Relaxed structures: LiN3

Shear strain was applied to LiN3 between [0001] and [1-100]. The strain is the decrease of the right angle between them, in hundredths of a radian. Only the atoms relaxed in the strained cells.

LiN3 (R-3m), relaxed in r2SCAN (VASP):
{"group": "R-3m", "cell": {"a": 3.254, "c": 14.323}, "sites": [["Li", "3a", 0, 0, 0], ["N", "3b", 0, 0, 0.5], ["N", "6c", 0, 0, 0.4178]]}

LiN3 (R-3m), +1.12% shear strain between [0001] and [1-100], relaxed in PBEsol (VASP):
{"group": "C2/m", "cell": {"a": 5.62, "b": 3.244, "c": 5.097, "beta": 110.92}, "sites": [["Li", "2d", 0, 0.5, 0.5], ["N", "2a", 0, 0, 0], ["N", "4i", 0.0875, 0, 0.248]]}

LiN3 (R-3m), +1.12% shear strain between [0001] and [1-100], relaxed in r2SCAN (VASP):
{"group": "C2/m", "cell": {"a": 5.637, "b": 3.254, "c": 5.111, "beta": 110.92}, "sites": [["Li", "2d", 0, 0.5, 0.5], ["N", "2a", 0, 0, 0], ["N", "4i", 0.0873, 0, 0.2465]]}

LiN3 (R-3m), +1.12% shear strain between [0001] and [1-100], relaxed in SCAN+rVV10 (VASP):
{"group": "C2/m", "cell": {"a": 5.539, "b": 3.198, "c": 5.074, "beta": 110.69}, "sites": [["Li", "2d", 0, 0.5, 0.5], ["N", "2a", 0, 0, 0], ["N", "4i", 0.0876, 0, 0.2476]]}

LiN3 (R-3m), +1.12% shear strain between [0001] and [1-100], relaxed in LDA (SIESTA):
{"group": "C2/m", "cell": {"a": 5.442, "b": 3.142, "c": 5.049, "beta": 110.41}, "sites": [["Li", "2d", 0, 0.5, 0.5], ["N", "2a", 0, 0, 0], ["N", "4i", 0.0894, 0, 0.2528]]}

LiN3 (R-3m), +2.25% shear strain between [0001] and [1-100], relaxed in PBEsol (VASP):
{"group": "C2/m", "cell": {"a": 5.62, "b": 3.244, "c": 5.078, "beta": 110.35}, "sites": [["Li", "2d", 0, 0.5, 0.5], ["N", "2a", 0, 0, 0], ["N", "4i", 0.0922, 0, 0.2476]]}

LiN3 (R-3m), +2.25% shear strain between [0001] and [1-100], relaxed in r2SCAN (VASP):
{"group": "C2/m", "cell": {"a": 5.637, "b": 3.254, "c": 5.092, "beta": 110.36}, "sites": [["Li", "2d", 0, 0.5, 0.5], ["N", "2a", 0, 0, 0], ["N", "4i", 0.0925, 0, 0.2461]]}

LiN3 (R-3m), +2.25% shear strain between [0001] and [1-100], relaxed in SCAN+rVV10 (VASP):
{"group": "C2/m", "cell": {"a": 5.539, "b": 3.198, "c": 5.055, "beta": 110.13}, "sites": [["Li", "2d", 0, 0.5, 0.5], ["N", "2a", 0, 0, 0], ["N", "4i", 0.0955, 0, 0.2469]]}

LiN3 (R-3m), +2.25% shear strain between [0001] and [1-100], relaxed in LDA (SIESTA):
{"group": "C2/m", "cell": {"a": 5.442, "b": 3.142, "c": 5.03, "beta": 109.85}, "sites": [["Li", "2d", 0, 0.5, 0.5], ["N", "2a", 0, 0, 0], ["N", "4i", 0.094, 0, 0.2524]]}

LiN3 (R-3m), +3.38% shear strain between [0001] and [1-100], relaxed in PBEsol (VASP):
{"group": "C2/m", "cell": {"a": 5.62, "b": 3.244, "c": 5.058, "beta": 109.79}, "sites": [["Li", "2d", 0, 0.5, 0.5], ["N", "2a", 0, 0, 0], ["N", "4i", 0.0959, 0, 0.247]]}

LiN3 (R-3m), +3.38% shear strain between [0001] and [1-100], relaxed in r2SCAN (VASP):
{"group": "C2/m", "cell": {"a": 5.638, "b": 3.254, "c": 5.072, "beta": 109.8}, "sites": [["Li", "2d", 0, 0.5, 0.5], ["N", "2a", 0, 0, 0], ["N", "4i", 0.0962, 0, 0.2455]]}

LiN3 (R-3m), +3.38% shear strain between [0001] and [1-100], relaxed in SCAN+rVV10 (VASP):
{"group": "C2/m", "cell": {"a": 5.54, "b": 3.198, "c": 5.036, "beta": 109.56}, "sites": [["Li", "2d", 0, 0.5, 0.5], ["N", "2a", 0, 0, 0], ["N", "4i", 0.0988, 0, 0.2463]]}

LiN3 (R-3m), +3.38% shear strain between [0001] and [1-100], relaxed in LDA (SIESTA):
{"group": "C2/m", "cell": {"a": 5.443, "b": 3.142, "c": 5.011, "beta": 109.28}, "sites": [["Li", "2d", 0, 0.5, 0.5], ["N", "2a", 0, 0, 0], ["N", "4i", 0.0984, 0, 0.2518]]}
